Crystal record: PbZnTe2 (C2/m)

The starting structure is that of PbTe (Fm-3m), with 1/2 of the Pb replaced by Zn in one ordered arrangement.

Method
VASP relaxed the cell in r2SCAN, with PBE PAW potentials (Zn, Te, Pb_d), a 450 eV cutoff, Gaussian smearing of 0.1 eV. That geometry also served for the hybrid HSE06 (VASP). A copy was also relaxed with PBEsol (VASP).

Computing times, on virtual CPUs of a shared Intel Xeon server
Method | k-points | One run
r2SCAN (VASP) | 5×5×5 | not given
r2SCAN (GPAW) | 5×5×5 | 32 min on 8 CPUs
PBEsol (VASP) | 5×5×5 | not given
TASK (VASP) | 5×5×5 | not given
HSE06 (VASP) | 3×3×3 | not given
One run is the wall time to compute the 12-atom cell from scratch, at fixed geometry with those k-points, plus any analysis of its bands, orbitals and charges, which differs between methods.

A machine-learned potential finds that this structure, once disturbed, distorts and gains at least 30 meV per atom. Spin-orbit coupling is left out of the properties listed below, though the crystal holds Pb and Te.

Structure
{"space_group": "C2/m (No. 12)", "abc_angstrom": [7.136, 14.334, 7.687], "angles": [90, 100.49, 90], "sites": [["Zn", "4h", 0, 0.2421, 0.5], ["Zn", "2a", 0, 0, 0], ["Te", "8j", 0.2251, 0.1608, 0.2927], ["Te", "4i", 0.7525, 0, 0.1963], ["Pb", "4g", 0, 0.3392, 0], ["Pb", "2d", 0, 0.5, 0.5]]}

Properties
Band gap (eV): r2SCAN gives 0.44, HSE06 gives 0.72, PBEsol gives 0.00
Formation energy (eV/atom): r2SCAN gives −0.369, PBEsol gives −0.229
Volume per atom (Å³): r2SCAN gives 32.22, PBEsol gives 29.83
Harmonic-mean electron mass (m_e): r2SCAN gives 0.201
Harmonic-mean hole mass (m_e): r2SCAN gives 0.60

In r2SCAN the gap is indirect; the valence edge is mainly Te p; the conduction edge is mainly Zn s and Pb p.

Stability
At 0 K, the machine-learned potential SevenNet-0 finds it unstable, with imaginary vibration at the zone centre (down to 75i cm⁻¹).